Relaxed structures: MgHf4N5

A uniaxial stress strained MgHf4N5 along [001]. Positive strain is tensile. The atoms and the rest of the lattice relaxed, so that the only stress is the imposed one.

MgHf4N5 (I4/m), relaxed in r2SCAN (VASP):
{"group": "I4/m", "cell": {"a": 7.092, "c": 4.47}, "sites": [["Hf", "8h", 0.1041, 0.7015, 0.5], ["Mg", "2a", 0, 0, 0], ["N", "2b", 0, 0, 0.5], ["N", "8h", 0.0963, 0.7019, 0]]}

MgHf4N5 (I4/m), relaxed in PBEsol (VASP):
{"group": "I4/m", "cell": {"a": 7.063, "c": 4.454}, "sites": [["Hf", "8h", 0.1036, 0.7013, 0.5], ["Mg", "2a", 0, 0, 0], ["N", "2b", 0, 0, 0.5], ["N", "8h", 0.0966, 0.7017, 0]]}

MgHf4N5 (I4/m), -0.75% uniaxial strain along [001], relaxed in r2SCAN (VASP):
{"group": "I4/m", "cell": {"a": 7.101, "c": 4.436}, "sites": [["Hf", "8h", 0.1041, 0.7016, 0.5], ["Mg", "2a", 0, 0, 0], ["N", "2b", 0, 0, 0.5], ["N", "8h", 0.0963, 0.7019, 0]]}

MgHf4N5 (I4/m), -0.75% uniaxial strain along [001], relaxed in PBEsol (VASP):
{"group": "I4/m", "cell": {"a": 7.072, "c": 4.421}, "sites": [["Hf", "8h", 0.1036, 0.7014, 0.5], ["Mg", "2a", 0, 0, 0], ["N", "2b", 0, 0, 0.5], ["N", "8h", 0.0966, 0.7016, 0]]}

MgHf4N5 (I4/m), +0.75% uniaxial strain along [001], relaxed in r2SCAN (VASP):
{"group": "I4/m", "cell": {"a": 7.083, "c": 4.503}, "sites": [["Hf", "8h", 0.1042, 0.7014, 0.5], ["Mg", "2a", 0, 0, 0], ["N", "2b", 0, 0, 0.5], ["N", "8h", 0.0964, 0.702, 0]]}

MgHf4N5 (I4/m), +0.75% uniaxial strain along [001], relaxed in PBEsol (VASP):
{"group": "I4/m", "cell": {"a": 7.055, "c": 4.487}, "sites": [["Hf", "8h", 0.1037, 0.7012, 0.5], ["Mg", "2a", 0, 0, 0], ["N", "2b", 0, 0, 0.5], ["N", "8h", 0.0966, 0.7017, 0]]}

MgHf4N5 (I4/m), +1.5% uniaxial strain along [001], relaxed in r2SCAN (VASP):
{"group": "I4/m", "cell": {"a": 7.074, "c": 4.537}, "sites": [["Hf", "8h", 0.1042, 0.7013, 0.5], ["Mg", "2a", 0, 0, 0], ["N", "2b", 0, 0, 0.5], ["N", "8h", 0.0964, 0.702, 0]]}

MgHf4N5 (I4/m), +1.5% uniaxial strain along [001], relaxed in PBEsol (VASP):
{"group": "I4/m", "cell": {"a": 7.047, "c": 4.521}, "sites": [["Hf", "8h", 0.1037, 0.7012, 0.5], ["Mg", "2a", 0, 0, 0], ["N", "2b", 0, 0, 0.5], ["N", "8h", 0.0967, 0.7018, 0]]}

MgHf4N5 (I4/m), +1.5% uniaxial strain along [001], other dimensions held, relaxed in r2SCAN (VASP):
{"group": "I4/m", "cell": {"a": 7.092, "c": 4.537}, "sites": [["Hf", "8h", 0.1043, 0.7013, 0.5], ["Mg", "2a", 0, 0, 0], ["N", "2b", 0, 0, 0.5], ["N", "8h", 0.0965, 0.7018, 0]]}

MgHf4N5 (I4/m), +1.5% uniaxial strain along [001], other dimensions held, relaxed in PBEsol (VASP):
{"group": "I4/m", "cell": {"a": 7.063, "c": 4.521}, "sites": [["Hf", "8h", 0.1038, 0.7012, 0.5], ["Mg", "2a", 0, 0, 0], ["N", "2b", 0, 0, 0.5], ["N", "8h", 0.0967, 0.7016, 0]]}
